Computed properties of TiZr2Ru4Ge2Si2 (Immm)

TiZr2Ru4Ge2Si2 was modelled from HfZr2Ni4Ge2Si2 (Immm) by replacing Ni by Ru, then replacing Hf by Ti.

Structure relaxed by r2SCAN in our DFT code. Relaxed separately: the hybrid HSE06 (our DFT code), PBEsol (our DFT code) and the machine-learned potential PET-OMAD-S.

Computing times, on virtual CPUs of a shared AMD EPYC server
Method | k-points | One run
r2SCAN (our DFT code) | 8×8×8 | 2.4 min on 1 CPU
r2SCAN (VASP) | 8×8×8 | not given
PBEsol (our DFT code) | 8×8×8 | 88 s on 1 CPU
r2SCAN+D3(BJ) (our DFT code) | 8×8×8 | 1.9 min on 1 CPU
r2SCAN-L (VASP) | 8×8×8 | not given
HSE06 (our DFT code) | 8×8×8 | 78 s on 16 CPUs
HISS (our DFT code) | 8×8×8 | 63 s on 16 CPUs
PET-OMAD-S | n/a | under 1 s on 1 CPU
One run is the wall time to compute the 11-atom cell from scratch, at fixed geometry with those k-points, plus any analysis of its bands, orbitals and charges, which differs between methods.

HSE06 tends to make a metal's bands too wide and its moments too large, so a GGA is often nearer to measurement. The density of states is a broadened average over interpolated bands, and can be 20% or more from the value at the Fermi level itself.

Property | r2SCAN | HSE06 | PBEsol | PET-OMAD-S
Formation energy (eV/atom) | −0.712 | −0.800 | −0.701 | −0.708
Volume per atom (Å³) | 15.74 | 15.54 | 15.48 | 15.49
Bulk modulus (GPa) | n/a | n/a | 196 | 185
Density of states within 0.4 eV of E_F (states/eV per atom) | 0.61 | 0.40 | 0.66 | n/a
Shear modulus (GPa) | n/a | n/a | 76 | 73
Debye temperature from elasticity (K) | n/a | n/a | 409 | 402
Highest phonon at Γ (cm⁻¹) | n/a | n/a | 439 | 439

It has no band gap in r2SCAN. It has none in HSE06 or HISS either.

At 0 K, PBEsol finds no imaginary vibration at the zone centre.

The crystal is orthorhombic (Immm). Its primitive cell in extended XYZ format, in Å:
11
Lattice="-3.8585 0 0 0 6.771 0 1.9292 -3.3855 -6.6275" pbc="T T T"
Si -1.929 3.386 -3.782
Si 0 0 -2.845
Ru -1.929 5.42 -2.331
Ru 0 -2.034 -4.297
Ru -1.929 1.351 -2.331
Ru 0 2.034 -4.297
Ge -1.929 4.792 0
Ge -1.929 1.979 0
Zr 0 3.385 -1.668
Zr -1.929 0 -4.959
Ti 0 0 0